Crystal record: AuLi5Cl6 (R3)

AuLi5Cl6 was derived from AuCu5Cl6 (R3; itself made from CuCl by substitution) by replacing Cu by Li.

Method
PBE: plane-wave DFT (VASP), gave the structure
PET-OMat-S: machine-learned potential, relaxed for itself

Computing times, on virtual CPUs of a shared server
Method | k-points | One run
PBE (VASP) | 5×5×5 | 5.8 min on 1 CPU
PET-OMat-S | n/a | under 1 s on 1 CPU
One run is the wall time to compute the 12-atom cell from scratch, at fixed geometry with those k-points, plus any analysis of its bands, orbitals and charges, which differs between methods.

A machine-learned potential finds that this structure, once disturbed, distorts and gains at least 18 meV per atom.

Properties
Property | Method and value
Band gap (eV) | PBE gives 2.66
Formation energy (eV/atom) | PBE gives −1.534, PET-OMat-S gives −1.655
Volume per atom (Å³) | PBE gives 21.87, PET-OMat-S gives 21.88
Harmonic-mean electron mass (m_e) | PBE gives 0.602

In PBE the gap is direct; the valence edge is mainly Au d and Cl p. Local-orbital LDA in the program SIESTA disagrees on the volume per atom, giving 19.75 Å³.

Stability
At 0 K, PET-OMat-S finds it unstable, with imaginary vibration at the zone centre (down to 36i cm⁻¹).

Structure
The crystal is trigonal, R3 (No. 146, hexagonal axes), with a = 6.838 Å, c = 19.446 Å. Its sites are Cl 3a (0, 0, 0.1703), 9b (0.0162, 0.3298, 0.0037), 3a (0, 0, 0.4881), 3a (0, 0, 0.8340); Li 3a (0, 0, 0.2944), 9b (0.3314, 0.0088, 0.1263), 3a (0, 0, 0.9577); Au 3a (0, 0, 0.6157). Li has 4 Cl at 2.38 to 2.41 Å; Au has 4 Cl at 2.48 to 2.63 Å.